Relaxed structures: Hf3ZrS8

In Hf3ZrS8, one Hf atom in 9 (site 1 of 2) was replaced by Y or Ta. All runs used one cell of 36 atoms, in which the atoms and the lattice relaxed.

Y substituting for Hf (site 1 of 2) in Hf3ZrS8 (P-3m1), 1 in 9, relaxed in rVV10:
{"group": "P31m", "cell": {"a": 6.416, "c": 23.139}, "sites": [["Hf", "1a", 0, 0, 0.4992], ["Hf", "1a", 0, 0, 0.7499], ["Hf", "2b", "1/3", "2/3", 0.2501], ["Hf", "2b", "1/3", "2/3", 0.4992], ["Hf", "2b", "1/3", "2/3", 0.7499], ["S", "3c", 0, 0.3332, 0.4373], ["S", "3c", 0, 0.3332, 0.9376], ["S", "3c", 0, 0.3333, 0.6878], ["S", "3c", 0, 0.3525, 0.1859], ["S", "3c", 0, 0.6479, 0.3143], ["S", "3c", 0, 0.6666, 0.0636], ["S", "3c", 0, 0.6666, 0.5615], ["S", "3c", 0, 0.6667, 0.812], ["Y", "1a", 0, 0, 0.25], ["Zr", "1a", 0, 0, 0.0009], ["Zr", "2b", "1/3", "2/3", 0.0008]]}

Ta substituting for Hf (site 1 of 2) in Hf3ZrS8 (P-3m1), 1 in 9, spin-polarized, relaxed in rVV10:
{"group": "P31m", "cell": {"a": 6.328, "c": 23.405}, "sites": [["Hf", "1a", 0, 0, 0.2501], ["Hf", "1a", 0, 0, 0.5006], ["Hf", "2b", "1/3", "2/3", 0.2501], ["Hf", "2b", "1/3", "2/3", 0.5005], ["Hf", "2b", "1/3", "2/3", 0.75], ["S", "3c", 0, 0.3244, 0.8121], ["S", "3c", 0, 0.3332, 0.0627], ["S", "3c", 0, 0.3333, 0.3126], ["S", "3c", 0, 0.3335, 0.5631], ["S", "3c", 0, 0.6665, 0.9359], ["S", "3c", 0, 0.6667, 0.1877], ["S", "3c", 0, 0.6667, 0.4382], ["S", "3c", 0, 0.6756, 0.6879], ["Ta", "1a", 0, 0, 0.7501], ["Zr", "1a", 0, 0, 0.9993], ["Zr", "2b", "1/3", "2/3", 0.9994]]}
